Relaxed structures: SnWO5

In SnWO5, every Sn atom was replaced by Ge or Hf. Each began in the structure of SnWO5, and the atoms and the lattice relaxed within its symmetry.

GeWO5 (Amm2), unstable to distortion according to a learned potential, relaxed in PBE (GPAW):
{"group": "Amm2", "cell": {"a": 3.727, "b": 3.756, "c": 12.766}, "sites": [["Ge", "2a", 0, 0, 0.1424], ["O", "2a", 0, 0, 0.3252], ["O", "2a", 0, 0, 0.6897], ["O", "2a", 0, 0, 0.995], ["O", "2b", 0.5, 0, 0.1455], ["O", "2b", 0.5, 0, 0.849], ["W", "2a", 0, 0, 0.8533]]}

GeWO5 (Pm), held on the lattice of SnWO5, relaxed in PBE (GPAW):
{"group": "Pm", "cell": {"a": 3.823, "b": 3.793, "c": 6.826, "beta": 98.48}, "sites": [["Ge", "1a", 0.3984, 0, 0.2493], ["O", "1a", 0.1612, 0, 0.8092], ["O", "1a", 0.5852, 0, 0.5134], ["O", "1a", 0.7418, 0, 0.0897], ["O", "1b", 0.277, 0.5, 0.2524], ["O", "1b", 0.6479, 0.5, 0.7964], ["W", "1a", 0.6884, 0, 0.7897]]}
